Relaxed structures: Hf3N4

One point defect at a time was put into Hf3N4: N vacancy; H interstitial. The perfect cell has 28 atoms. Its lattice was held, and the atoms relaxed.

A neutral N vacancy in Hf3N4 (Fd-3m), 28-atom cell, relaxed in PBEsol (VASP):
27
Lattice="0 4.492 -4.492 0 4.492 4.492 8.984 0 0" pbc="T T T"
N 1.067 3.426 -3.426
Hf 7.892 3.355 -3.355
N 7.922 5.54 -3.418
Hf 1.123 5.595 -3.356
N 5.679 3.3 -3.3
Hf 2.257 2.23 -2.23
Hf 6.756 6.723 -2.231
N 5.68 1.211 -1.211
N 7.773 3.288 -1.179
Hf 5.613 3.381 -1.191
N 1.203 5.676 -1.184
Hf 7.86 1.114 -1.114
N 5.573 5.544 -1.052
Hf 3.379 5.623 -1.131
Hf 1.123 7.848 -1.103
N 1.047 1.044 -1.044
N 3.459 3.438 -1.047
N 7.922 7.91 -1.048
Hf 4.491 0.019 -0.019
Hf 8.965 4.493 -0.001
Hf 3.271 3.385 1.107
N 3.459 5.539 1.054
Hf 5.613 5.683 1.111
N 3.314 1.216 1.183
N 1.193 3.302 1.19
N 7.773 5.671 1.204
N 3.314 3.309 3.276

A neutral H interstitial in Hf3N4 (Fd-3m), 28-atom cell, relaxed in PBEsol (VASP):
29
Lattice="0 4.492 -4.492 0 4.492 4.492 8.984 0 0" pbc="T T T"
N 5.762 3.366 -3.267
Hf 7.928 3.42 -3.345
Hf 2.29 2.27 -2.216
N 5.761 1.278 -1.198
N 7.871 3.364 -1.183
N 1.247 5.717 -1.226
Hf 7.915 1.2 -1.113
Hf 5.705 3.435 -1.092
Hf 3.407 5.561 -1.14
N 3.38 7.869 -1.08
N 3.497 3.46 -1.005
N 5.583 5.6 -1.045
H 2.9 7.691 -0.151
Hf 0.063 4.56 0.009
Hf 4.66 0.136 0.053
N 1.153 7.936 0.998
Hf 1.2 1.128 1.079
N 8 1.101 1.055
Hf 3.425 3.42 1.134
N 5.586 3.495 1.089
N 3.473 5.599 1.055
Hf 5.67 5.69 1.126
N 3.378 1.246 1.212
N 1.254 3.326 1.17
N 7.841 5.741 1.197
Hf 6.781 2.277 2.246
Hf 1.012 3.376 3.274
N 7.938 3.49 3.44
N 1.096 5.55 3.418
